NbFePtPd (I-4m2)

This crystal was derived from VFePtPd (I-4m2) by replacing V by Nb.

How was it computed?
The geometry is from r2SCAN (our DFT code, 500 eV cutoff) under symmetry constraints. Single-point runs followed with PBEsol+SOC (VASP). Values from PBEsol (our DFT code) follow a separate relaxation.

Computing times, on virtual CPUs of a shared AMD EPYC server
Method | k-points | One run
r2SCAN (our DFT code) | 15×15×15 | 3.6 min on 1 CPU
PBEsol (our DFT code) | 15×15×15 | 2 min on 1 CPU
PBEsol+SOC (VASP) | 15×15×15 | not given
r2SCAN (our DFT code, second run) | 15×15×15 | 2.4 min on 1 CPU
mBEEF (VASP) | 15×15×15 | not given
PBEsol+DMFT (w2dynamics) | 16×16×16 | not given
One run is the wall time to compute the 4-atom cell from scratch, at fixed geometry with those k-points, plus any analysis of its bands, orbitals and charges, which differs between methods. DMFT's k-points and times are for primitive cells, which can have fewer atoms, and one run covers its bands and all the iterations of its loop.

r2SCAN tends to overstate a metal's moments. The density of states is a broadened average over interpolated bands, and can be 20% or more from the value at the Fermi level itself. Bulk NbFePtPd was computed with parallel spins. At its relaxed geometry under PBEsol, the lower of two antiparallel starts ends about 60 meV per magnetic atom higher, and no other order was tried. That test may not hold for r2SCAN, which finds much larger moments.

Where are the atoms?
The crystal is tetragonal (I-4m2). Its primitive cell in POSCAR format:
NbFePtPd
1.0
-1.9329 1.9329 3.9876
1.9329 -1.9329 3.9876
1.9329 1.9329 -3.9876
Nb Fe Pd Pt
1 1 1 1
Direct
0 0 0
0.25 0.75 0.5
0.5 0.5 0
0.75 0.25 0.5

What is known of its stability?
At 0 K, r2SCAN finds no imaginary vibration at the zone centre.

What does the calculation predict?
Property | r2SCAN | PBEsol | PBEsol+SOC
Formation energy (eV/atom) | −0.332 | −0.338 | n/a
Spin moment per atom (μB) | 0.49 | 0.45 | 0.47
Volume per atom (Å³) | 14.90 | 14.38 | n/a
Bulk modulus (GPa) | n/a | 230 | n/a
Density of states at E_F (states/eV per atom) | 0.75 | 1.06 | 1.13
Shear modulus (GPa) | n/a | 95 | n/a

It has no band gap in r2SCAN, and the states at the Fermi level are mainly Fe d and Nb d. The hybrid HSE06 in our DFT code has no result, as its electronic state failed the program's own checks. Dynamical mean-field theory (PBEsol+DMFT in w2dynamics; U = 6.6 eV and J = 0.82 eV on Fe d; U = 3 eV and J = 0.48 eV on Nb d; U = 5.1 eV and J = 0.7 eV on Pd d) describes the paramagnet at 600 K. Such results depend on U and J. The paramagnet is a metal whose carriers scatter strongly off the large moments of Fe, so no mass enhancement is given. It has unscreened d moments of up to 2.0 μB.